Nb3Ni2Si (Fd-3m)

The starting structure is Materials Project mp-540747.

VASP relaxed the atoms and the lattice in PBE, with PBE PAW potentials (Si, Ni_pv, Nb_pv), a 520 eV cutoff, Gaussian smearing of 0.1 eV and 4×4×4 k-points along the computed cell's own vectors. The spins are collinear and spin–orbit coupling is left out, so no moment has an orbital part. An atom's moment is the part within a sphere round it, so the atoms' moments needn't add up to the cell's.

Computing times, on virtual CPUs of a shared Intel Xeon server
Method | k-points | Work | Runs | Total CPU time
PBE (VASP) | 4×4×4 | 1 cell of 24 atoms, relaxed | 4 | 3.1 h
A total includes any relaxation, mostly from another method's geometry, and further runs for band edges, spin states, other properties or references, whose cells and meshes can differ.

The PBE formation energy is against the pure elements, each relaxed by the same method, and has no fitted corrections. In a test on known compounds, such values lay typically 0.05 eV per atom from measured enthalpies, and over 0.18 in one case of ten. It doesn't show whether the crystal is stable against other compounds.

The crystal is cubic, Fd-3m (No. 227, origin choice 1), with a = 11.221 Å. These and the sites are of the conventional cell, and the computed one has 24 atoms.

Element | Site | Position | Spin moment in PBE (μB)
Si | 16d | 0.1250, 0.1250, 0.6250 | 0.00
Ni | 32e | 0.0824, 0.0824, 0.4176 | 0.00
Nb | 48f | 0, 0, 0.2024 | 0.00

Net spin moment of the 24-atom cell: PBE gives 0.00 μB
Formation energy: PBE gives −0.400 eV/atom
Volume: PBE gives 14.72 Å³ per atom

In PBE the state given has no atom with a moment of 0.1 μB or more, and no gap or one of under 0.1 eV. Its spins started with sizes of 1.5 μB on Ni. The crystal was first relaxed from a start with parallel spins, and two other patterns of signs were then tried at that geometry. Both ended with much the same moments as the first. An order that wasn't tried may lie lower. The relaxation kept the symmetry of the atoms and their starting spins. Any distortions of under 0.02 Å were then averaged out.